Relaxed structures: Zr5Ge4

In Zr5Ge4, one Zr atom in 20 (8-fold site) was replaced by Sc, Nb or Mo. All runs used one cell of 36 atoms, in which the atoms and the lattice relaxed.

Zr5Ge4 (P63/mcm), relaxed in r2SCAN+SOC:
{"group": "P6_3/mcm", "cell": {"a": 8.326, "c": 5.718}, "sites": [["Ge", "2b", 0, 0, 0], ["Ge", "6g", 0, 0.3912, 0.75], ["Zr", "4d", "1/3", "2/3", 0], ["Zr", "6g", 0, 0.2716, 0.25]]}

Zr5Ge4 (P63/mcm), relaxed in HISS:
{"group": "P6_3/mcm", "cell": {"a": 8.286, "c": 5.689}, "sites": [["Ge", "2b", 0, 0, 0], ["Ge", "6g", 0, 0.3922, 0.75], ["Zr", "4d", "1/3", "2/3", 0], ["Zr", "6g", 0, 0.2709, 0.25]]}

Zr5Ge4 (P63/mcm), relaxed in HSE06:
{"group": "P6_3/mcm", "cell": {"a": 8.303, "c": 5.697}, "sites": [["Ge", "2b", 0, 0, 0], ["Ge", "6g", 0, 0.3916, 0.75], ["Zr", "4d", "1/3", "2/3", 0], ["Zr", "6g", 0, 0.2715, 0.25]]}

Sc substituting for Zr (8-fold site) in Zr5Ge4 (P63/mcm), 1 in 20, relaxed in r2SCAN:
{"group": "P312", "cell": {"a": 8.326, "c": 11.444}, "sites": [["Ge", "1a", 0, 0, 0], ["Ge", "1b", 0, 0, 0.5], ["Ge", "2g", 0, 0, 0.2506], ["Ge", "6l", 0.0002, 0.391, 0.3755], ["Ge", "6l", 0.0009, 0.3922, 0.875], ["Sc", "1c", "1/3", "2/3", 0], ["Zr", "1d", "1/3", "2/3", 0.5], ["Zr", "1e", "2/3", "1/3", 0], ["Zr", "1f", "2/3", "1/3", 0.5], ["Zr", "2h", "1/3", "2/3", 0.2508], ["Zr", "2i", "2/3", "1/3", 0.2507], ["Zr", "6l", 0.2713, 0.001, 0.1256], ["Zr", "6l", 0.272, 0.0002, 0.6246]]}

Sc substituting for Zr (8-fold site) in Zr5Ge4 (P63/mcm), 1 in 20, relaxed in PBEsol:
{"group": "P312", "cell": {"a": 8.252, "c": 11.321}, "sites": [["Ge", "1a", 0, 0, 0], ["Ge", "1b", 0, 0, 0.5], ["Ge", "2g", 0, 0, 0.2505], ["Ge", "6l", 0.0002, 0.3897, 0.3754], ["Ge", "6l", 0.0007, 0.3906, 0.875], ["Sc", "1c", "1/3", "2/3", 0], ["Zr", "1d", "1/3", "2/3", 0.5], ["Zr", "1e", "2/3", "1/3", 0], ["Zr", "1f", "2/3", "1/3", 0.5], ["Zr", "2h", "1/3", "2/3", 0.2505], ["Zr", "2i", "2/3", "1/3", 0.2506], ["Zr", "6l", 0.2724, 0.001, 0.1255], ["Zr", "6l", 0.2731, 0.0002, 0.6247]]}

Sc substituting for Zr (8-fold site) in Zr5Ge4 (P63/mcm), 1 in 20, relaxed in r2SCAN+SOC:
{"group": "P312", "cell": {"a": 8.324, "c": 11.448}, "sites": [["Ge", "1a", 0, 0, 0], ["Ge", "1b", 0, 0, 0.5], ["Ge", "2g", 0, 0, 0.2505], ["Ge", "6l", 0.0002, 0.391, 0.3754], ["Ge", "6l", 0.0009, 0.3922, 0.8751], ["Sc", "1c", "1/3", "2/3", 0], ["Zr", "1d", "1/3", "2/3", 0.5], ["Zr", "1e", "2/3", "1/3", 0], ["Zr", "1f", "2/3", "1/3", 0.5], ["Zr", "2h", "1/3", "2/3", 0.2507], ["Zr", "2i", "2/3", "1/3", 0.2508], ["Zr", "6l", 0.2712, 0.001, 0.1255], ["Zr", "6l", 0.2719, 0.0003, 0.6246]]}

Sc substituting for Zr (8-fold site) in Zr5Ge4 (P63/mcm), 1 in 20, relaxed in HISS:
{"group": "P312", "cell": {"a": 8.284, "c": 11.39}, "sites": [["Ge", "1a", 0, 0, 0], ["Ge", "1b", 0, 0, 0.5], ["Ge", "2g", 0, 0, 0.2507], ["Ge", "6l", 0.0002, 0.392, 0.3755], ["Ge", "6l", 0.0006, 0.393, 0.8748], ["Sc", "1c", "1/3", "2/3", 0], ["Zr", "1d", "1/3", "2/3", 0.5], ["Zr", "1e", "2/3", "1/3", 0], ["Zr", "1f", "2/3", "1/3", 0.5], ["Zr", "2h", "1/3", "2/3", 0.2508], ["Zr", "2i", "2/3", "1/3", 0.2509], ["Zr", "6l", 0.2706, 0.001, 0.1257], ["Zr", "6l", 0.2712, 0.0003, 0.6245]]}

Sc substituting for Zr (8-fold site) in Zr5Ge4 (P63/mcm), 1 in 20, relaxed in HSE06:
{"group": "P312", "cell": {"a": 8.302, "c": 11.407}, "sites": [["Ge", "1a", 0, 0, 0], ["Ge", "1b", 0, 0, 0.5], ["Ge", "2g", 0, 0, 0.2506], ["Ge", "6l", 0.0002, 0.3913, 0.3755], ["Ge", "6l", 0.0007, 0.3923, 0.8748], ["Sc", "1c", "1/3", "2/3", 0], ["Zr", "1d", "1/3", "2/3", 0.5], ["Zr", "1e", "2/3", "1/3", 0], ["Zr", "1f", "2/3", "1/3", 0.5], ["Zr", "2h", "1/3", "2/3", 0.2509], ["Zr", "2i", "2/3", "1/3", 0.2509], ["Zr", "6l", 0.2712, 0.0011, 0.1257], ["Zr", "6l", 0.2718, 0.0003, 0.6245]]}

Nb substituting for Zr (8-fold site) in Zr5Ge4 (P63/mcm), 1 in 20, relaxed in r2SCAN:
{"group": "P312", "cell": {"a": 8.313, "c": 11.384}, "sites": [["Ge", "1a", 0, 0, 0], ["Ge", "1b", 0, 0, 0.5], ["Ge", "2g", 0, 0, 0.2491], ["Ge", "6l", 0.0008, 0.3914, 0.3743], ["Ge", "6l", 0.0015, 0.3923, 0.8772], ["Nb", "1c", "1/3", "2/3", 0], ["Zr", "1d", "1/3", "2/3", 0.5], ["Zr", "1e", "2/3", "1/3", 0], ["Zr", "1f", "2/3", "1/3", 0.5], ["Zr", "2h", "1/3", "2/3", 0.2456], ["Zr", "2i", "2/3", "1/3", 0.2494], ["Zr", "6l", 0.0005, 0.2724, 0.6256], ["Zr", "6l", 0.0016, 0.2735, 0.1241]]}

Nb substituting for Zr (8-fold site) in Zr5Ge4 (P63/mcm), 1 in 20, relaxed in PBEsol:
{"group": "P312", "cell": {"a": 8.238, "c": 11.269}, "sites": [["Ge", "1a", 0, 0, 0], ["Ge", "1b", 0, 0, 0.5], ["Ge", "2g", 0, 0, 0.2493], ["Ge", "6l", 0.0007, 0.39, 0.3744], ["Ge", "6l", 0.0019, 0.3914, 0.8773], ["Nb", "1c", "1/3", "2/3", 0], ["Zr", "1d", "1/3", "2/3", 0.5], ["Zr", "1e", "2/3", "1/3", 0], ["Zr", "1f", "2/3", "1/3", 0.5], ["Zr", "2h", "1/3", "2/3", 0.246], ["Zr", "2i", "2/3", "1/3", 0.2494], ["Zr", "6l", 0.0005, 0.2735, 0.6255], ["Zr", "6l", 0.0014, 0.2744, 0.1243]]}

Nb substituting for Zr (8-fold site) in Zr5Ge4 (P63/mcm), 1 in 20, relaxed in r2SCAN+SOC:
{"group": "P312", "cell": {"a": 8.311, "c": 11.385}, "sites": [["Ge", "1a", 0, 0, 0], ["Ge", "1b", 0, 0, 0.5], ["Ge", "2g", 0, 0, 0.2491], ["Ge", "6l", 0.0008, 0.3914, 0.3743], ["Ge", "6l", 0.0015, 0.3924, 0.8773], ["Nb", "1c", "1/3", "2/3", 0], ["Zr", "1d", "1/3", "2/3", 0.5], ["Zr", "1e", "2/3", "1/3", 0], ["Zr", "1f", "2/3", "1/3", 0.5], ["Zr", "2h", "1/3", "2/3", 0.2455], ["Zr", "2i", "2/3", "1/3", 0.2494], ["Zr", "6l", 0.0005, 0.2723, 0.6256], ["Zr", "6l", 0.0016, 0.2735, 0.1241]]}

Nb substituting for Zr (8-fold site) in Zr5Ge4 (P63/mcm), 1 in 20, relaxed in HISS:
{"group": "P312", "cell": {"a": 8.269, "c": 11.327}, "sites": [["Ge", "1a", 0, 0, 0], ["Ge", "1b", 0, 0, 0.5], ["Ge", "2g", 0, 0, 0.249], ["Ge", "6l", 0.0008, 0.3924, 0.3742], ["Ge", "6l", 0.0012, 0.393, 0.8771], ["Nb", "1c", "1/3", "2/3", 0], ["Zr", "1d", "1/3", "2/3", 0.5], ["Zr", "1e", "2/3", "1/3", 0], ["Zr", "1f", "2/3", "1/3", 0.5], ["Zr", "2h", "1/3", "2/3", 0.2449], ["Zr", "2i", "2/3", "1/3", 0.2495], ["Zr", "6l", 0.0006, 0.2717, 0.6256], ["Zr", "6l", 0.0016, 0.2727, 0.1241]]}

Nb substituting for Zr (8-fold site) in Zr5Ge4 (P63/mcm), 1 in 20, relaxed in HSE06:
{"group": "P312", "cell": {"a": 8.287, "c": 11.345}, "sites": [["Ge", "1a", 0, 0, 0], ["Ge", "1b", 0, 0, 0.5], ["Ge", "2g", 0, 0, 0.2492], ["Ge", "6l", 0.0008, 0.3917, 0.3743], ["Ge", "6l", 0.0014, 0.3927, 0.8773], ["Nb", "1c", "1/3", "2/3", 0], ["Zr", "1d", "1/3", "2/3", 0.5], ["Zr", "1e", "2/3", "1/3", 0], ["Zr", "1f", "2/3", "1/3", 0.5], ["Zr", "2h", "1/3", "2/3", 0.2452], ["Zr", "2i", "2/3", "1/3", 0.2495], ["Zr", "6l", 0.0006, 0.2723, 0.6256], ["Zr", "6l", 0.0015, 0.2732, 0.1242]]}

Mo substituting for Zr (8-fold site) in Zr5Ge4 (P63/mcm), 1 in 20, relaxed in r2SCAN:
{"group": "P312", "cell": {"a": 8.303, "c": 11.35}, "sites": [["Ge", "1a", 0, 0, 0], ["Ge", "1b", 0, 0, 0.5], ["Ge", "2g", 0, 0, 0.2485], ["Ge", "6l", 0.0015, 0.3916, 0.3742], ["Ge", "6l", 0.0022, 0.3932, 0.8787], ["Mo", "1c", "1/3", "2/3", 0], ["Zr", "1d", "1/3", "2/3", 0.5], ["Zr", "1e", "2/3", "1/3", 0], ["Zr", "1f", "2/3", "1/3", 0.5], ["Zr", "2h", "1/3", "2/3", 0.243], ["Zr", "2i", "2/3", "1/3", 0.2495], ["Zr", "6l", 0.0009, 0.273, 0.6259], ["Zr", "6l", 0.0029, 0.2745, 0.1239]]}

Mo substituting for Zr (8-fold site) in Zr5Ge4 (P63/mcm), 1 in 20, relaxed in PBEsol:
{"group": "P312", "cell": {"a": 8.229, "c": 11.235}, "sites": [["Ge", "1a", 0, 0, 0], ["Ge", "1b", 0, 0, 0.5], ["Ge", "2g", 0, 0, 0.2489], ["Ge", "6l", 0.0013, 0.39, 0.3742], ["Ge", "6l", 0.0027, 0.3924, 0.8788], ["Mo", "1c", "1/3", "2/3", 0], ["Zr", "1d", "1/3", "2/3", 0.5], ["Zr", "1e", "2/3", "1/3", 0], ["Zr", "1f", "2/3", "1/3", 0.5], ["Zr", "2h", "1/3", "2/3", 0.2435], ["Zr", "2i", "2/3", "1/3", 0.2494], ["Zr", "6l", 0.0009, 0.2742, 0.6259], ["Zr", "6l", 0.0024, 0.2751, 0.1242]]}

Mo substituting for Zr (8-fold site) in Zr5Ge4 (P63/mcm), 1 in 20, relaxed in r2SCAN+SOC:
{"group": "P312", "cell": {"a": 8.302, "c": 11.351}, "sites": [["Ge", "1a", 0, 0, 0], ["Ge", "1b", 0, 0, 0.5], ["Ge", "2g", 0, 0, 0.2486], ["Ge", "6l", 0.0015, 0.3915, 0.3741], ["Ge", "6l", 0.0021, 0.3931, 0.8787], ["Mo", "1c", "1/3", "2/3", 0], ["Zr", "1d", "1/3", "2/3", 0.5], ["Zr", "1e", "2/3", "1/3", 0], ["Zr", "1f", "2/3", "1/3", 0.5], ["Zr", "2h", "1/3", "2/3", 0.2429], ["Zr", "2i", "2/3", "1/3", 0.2495], ["Zr", "6l", 0.0009, 0.273, 0.6259], ["Zr", "6l", 0.0029, 0.2745, 0.1239]]}

Mo substituting for Zr (8-fold site) in Zr5Ge4 (P63/mcm), 1 in 20, relaxed in HISS:
{"group": "P312", "cell": {"a": 8.258, "c": 11.296}, "sites": [["Ge", "1a", 0, 0, 0], ["Ge", "1b", 0, 0, 0.5], ["Ge", "2g", 0, 0, 0.2481], ["Ge", "6l", 0.0013, 0.3933, 0.8782], ["Ge", "6l", 0.0017, 0.3927, 0.3741], ["Mo", "1c", "1/3", "2/3", 0], ["Zr", "1d", "1/3", "2/3", 0.5], ["Zr", "1e", "2/3", "1/3", 0], ["Zr", "1f", "2/3", "1/3", 0.5], ["Zr", "2h", "1/3", "2/3", 0.2422], ["Zr", "2i", "2/3", "1/3", 0.2497], ["Zr", "6l", 0.0011, 0.2722, 0.626], ["Zr", "6l", 0.0032, 0.2742, 0.1236]]}

Mo substituting for Zr (8-fold site) in Zr5Ge4 (P63/mcm), 1 in 20, relaxed in HSE06:
{"group": "P312", "cell": {"a": 8.277, "c": 11.311}, "sites": [["Ge", "1a", 0, 0, 0], ["Ge", "1b", 0, 0, 0.5], ["Ge", "2g", 0, 0, 0.2485], ["Ge", "6l", 0.0017, 0.3919, 0.3741], ["Ge", "6l", 0.0019, 0.3934, 0.8786], ["Mo", "1c", "1/3", "2/3", 0], ["Zr", "1d", "1/3", "2/3", 0.5], ["Zr", "1e", "2/3", "1/3", 0], ["Zr", "1f", "2/3", "1/3", 0.5], ["Zr", "2h", "1/3", "2/3", 0.2425], ["Zr", "2i", "2/3", "1/3", 0.2497], ["Zr", "6l", 0.001, 0.2729, 0.6259], ["Zr", "6l", 0.0029, 0.2743, 0.1239]]}
